Tetragonal Rb2WClI5 from first principles

Rb2WClI5 was modelled from Rb2WClBr5 (I4mm) by replacing Br by I.

How was it computed?
Our DFT code relaxed the cell in r2SCAN, with our DFT code's soft PAW datasets, plane waves to 500 eV, Gaussian smearing of 0.1 eV. A copy was also relaxed with PBEsol (our DFT code), the machine-learned potential PET-MAD-S 1.6 and mBEEF (VASP).

Computing times, on virtual CPUs of a shared AMD EPYC server
Method | k-points | One run
r2SCAN (our DFT code) | 6×6×6 | 2.3 min on 1 CPU
r2SCAN (VASP) | 6×6×6 | not given
PBEsol (our DFT code) | 6×6×6 | 84 s on 1 CPU
mBEEF (VASP) | 6×6×6 | not given
HSE06 (our DFT code) | 6×6×6 | 3 min on 12 CPUs
PET-MAD-S 1.6 | n/a | under 1 s on 1 CPU
One run is the wall time to compute the 9-atom cell from scratch, at fixed geometry with those k-points, plus any analysis of its bands, orbitals and charges, which differs between methods.

A machine-learned potential finds that this structure, once disturbed, distorts and gains at least 6 meV per atom. The formation energy's elemental references include the I2 molecule. mBEEF is a meta-GGA that was fitted to molecules, solids and adsorption together. The density of states is a broadened average over interpolated bands, and can be 20% or more from the value at the Fermi level itself.

Where are the atoms?
The crystal is tetragonal (I4mm). Its primitive cell in extended XYZ format, in Å:
9
Lattice="-4.1144 4.1144 5.2612 4.1144 -4.1144 5.2612 4.1144 4.1144 -5.2612" pbc="T T T"
Cl 0 0 10.267
I 0 0 5.222
I -1.957 1.957 7.912
I 1.957 1.957 7.912
I 1.957 -1.957 7.912
I 2.157 2.157 2.651
Rb 0 4.114 0.015
Rb 4.114 0 0.015
W 0 0 7.931

What does the calculation predict?
Formation energy (eV/atom): r2SCAN gives −1.034, PBEsol gives −0.942, PET-MAD-S 1.6 gives −1.041, mBEEF gives −0.928
Volume per atom (Å³): r2SCAN gives 39.58, PBEsol gives 37.02, PET-MAD-S 1.6 gives 38.54, mBEEF gives 41.28
Density of states within 0.4 eV of E_F (states/eV per atom): r2SCAN gives 0.79, PBEsol gives 0.77, mBEEF gives 0.84

It has no band gap in r2SCAN, and the states at the Fermi level are mainly W d.

What is known of its stability?
At 0 K, PBEsol finds a vibration that is very soft or unstable.